Re3MoSb2S4 (Pm)

Re3MoSb2S4 was derived from Mo2SbS2 (P21/m) by replacing 75% of the Mo by Re in an ordered pattern.

Structure relaxed by PBE in the program GPAW. Relaxed separately: the machine-learned potential MACE-MPA-0.

Computing times, on virtual CPUs of a shared server
Method | k-points | One run
PBE (GPAW) | 5×10×4 | 2.9 min on 8 CPUs
SCAN (VASP) | 5×10×4 | not given
MACE-MPA-0 | n/a | under 1 s on 1 CPU
One run is the wall time to compute the 10-atom cell from scratch, at fixed geometry with those k-points, plus any analysis of its bands, orbitals and charges, which differs between methods.

The density of states is a broadened average over interpolated bands, and can be 20% or more from the value at the Fermi level itself. The formation energy's elemental references include the S8 molecule.

data_Re3MoSb2S4
_symmetry_space_group_name_H-M 'Pm'
_symmetry_Int_Tables_number 6
_cell_length_a 6.432
_cell_length_b 3.157
_cell_length_c 9.521
_cell_angle_alpha 90
_cell_angle_beta 103.62
_cell_angle_gamma 90
loop_
_atom_site_label
_atom_site_fract_x
_atom_site_fract_y
_atom_site_fract_z
S1 0.2684 0.5 0.9988
S2 0.5265 0.5 0.6856
S3 0.7341 0 0.0076
S4 0.4704 0 0.3105
Re1 0.0962 0 0.1183
Re2 0.334 0 0.5198
Mo1 0.9052 0.5 0.8837
Re3 0.6632 0.5 0.4761
Sb1 0.9977 0 0.6574
Sb2 0.0043 0.5 0.3422

Formation energy (eV/atom): PBE gives −0.249, MACE-MPA-0 gives −0.265
Volume per atom (Å³): PBE gives 18.79, MACE-MPA-0 gives 18.77
Bulk modulus (GPa): MACE-MPA-0 gives 73
Density of states within 0.4 eV of E_F (states/eV per atom): PBE gives 0.43

It has no band gap in PBE.

At 0 K, MACE-MPA-0 finds a vibration that is very soft or unstable. Its PBE energy of mixing from Mo2SbS2 and Re2SbS2 in the P21/m structure is −18 meV/atom.